Relaxed structures: Ta3Pd

One point defect at a time was put into Ta3Pd: Ta vacancy; Pd-on-Ta antisite. The perfect cell has 32 atoms. Its lattice was held, and the atoms relaxed.

Ta3Pd (Pm-3n), relaxed in r2SCAN+SOC:
{"group": "Pm-3n", "cell": {"a": 5.163}, "sites": [["Pd", "2a", 0, 0, 0], ["Ta", "6d", 0, 0.25, 0.5]]}

A neutral Ta vacancy in Ta3Pd (Pm-3n), 32-atom cell, relaxed in r2SCAN:
{"group": "I-4m2", "cell": {"a": 10.329, "c": 10.329}, "sites": [["Pd", "8i", 0, 0.2464, 0.8738], ["Pd", "8i", 0, 0.2476, 0.3744], ["Ta", "2a", 0, 0, 0], ["Ta", "2b", 0, 0, 0.5], ["Ta", "2c", 0, 0.5, 0.25], ["Ta", "4e", 0, 0, 0.2498], ["Ta", "4f", 0, 0.5, 0.513], ["Ta", "16j", 0.1252, 0.251, 0.6265], ["Ta", "16j", 0.1254, 0.2544, 0.1243]]}

A neutral Ta vacancy in Ta3Pd (Pm-3n), 32-atom cell, relaxed in PBEsol:
{"group": "I-4m2", "cell": {"a": 10.269, "c": 10.269}, "sites": [["Pd", "8i", 0, 0.2464, 0.8737], ["Pd", "8i", 0, 0.2475, 0.3747], ["Ta", "2a", 0, 0, 0], ["Ta", "2b", 0, 0, 0.5], ["Ta", "2c", 0, 0.5, 0.25], ["Ta", "4e", 0, 0, 0.2499], ["Ta", "4f", 0, 0.5, 0.5135], ["Ta", "16j", 0.1252, 0.2512, 0.6265], ["Ta", "16j", 0.1254, 0.2543, 0.1245]]}

A neutral Ta vacancy in Ta3Pd (Pm-3n), 32-atom cell, relaxed in r2SCAN+SOC:
{"group": "I-4m2", "cell": {"a": 10.327, "c": 10.327}, "sites": [["Pd", "8i", 0, 0.2466, 0.8737], ["Pd", "8i", 0, 0.2477, 0.3745], ["Ta", "2a", 0, 0, 0], ["Ta", "2b", 0, 0, 0.5], ["Ta", "2c", 0, 0.5, 0.25], ["Ta", "4e", 0, 0, 0.2498], ["Ta", "4f", 0, 0.5, 0.5136], ["Ta", "16j", 0.1252, 0.2508, 0.6265], ["Ta", "16j", 0.1253, 0.2543, 0.1242]]}

A neutral Pd-on-Ta antisite in Ta3Pd (Pm-3n), 32-atom cell, relaxed in r2SCAN:
{"group": "I-4m2", "cell": {"a": 10.329, "c": 10.329}, "sites": [["Pd", "2d", 0, 0.5, 0.75], ["Pd", "8i", 0, 0.2442, 0.8757], ["Pd", "8i", 0, 0.2466, 0.3737], ["Ta", "2a", 0, 0, 0], ["Ta", "2b", 0, 0, 0.5], ["Ta", "2c", 0, 0.5, 0.25], ["Ta", "4e", 0, 0, 0.2502], ["Ta", "4f", 0, 0.5, 0.0002], ["Ta", "16j", 0.1247, 0.2528, 0.626], ["Ta", "16j", 0.1262, 0.2539, 0.1256]]}

A neutral Pd-on-Ta antisite in Ta3Pd (Pm-3n), 32-atom cell, relaxed in PBEsol:
{"group": "I-4m2", "cell": {"a": 10.269, "c": 10.269}, "sites": [["Pd", "2d", 0, 0.5, 0.75], ["Pd", "8i", 0, 0.2444, 0.8758], ["Pd", "8i", 0, 0.2466, 0.374], ["Ta", "2a", 0, 0, 0], ["Ta", "2b", 0, 0, 0.5], ["Ta", "2c", 0, 0.5, 0.25], ["Ta", "4e", 0, 0, 0.2503], ["Ta", "4f", 0, 0.5, 0.0002], ["Ta", "16j", 0.1247, 0.2531, 0.6261], ["Ta", "16j", 0.1261, 0.2538, 0.1258]]}

A neutral Pd-on-Ta antisite in Ta3Pd (Pm-3n), 32-atom cell, relaxed in r2SCAN+SOC:
{"group": "I-4m2", "cell": {"a": 10.327, "c": 10.327}, "sites": [["Pd", "2c", 0, 0.5, 0.25], ["Pd", "8i", 0, 0.2443, 0.3756], ["Pd", "8i", 0, 0.2467, 0.8737], ["Ta", "2a", 0, 0, 0], ["Ta", "2b", 0, 0, 0.5], ["Ta", "2d", 0, 0.5, 0.75], ["Ta", "4e", 0, 0, 0.2498], ["Ta", "4f", 0, 0.5, 0.0002], ["Ta", "16j", 0.1247, 0.2527, 0.126], ["Ta", "16j", 0.1262, 0.2539, 0.6255]]}
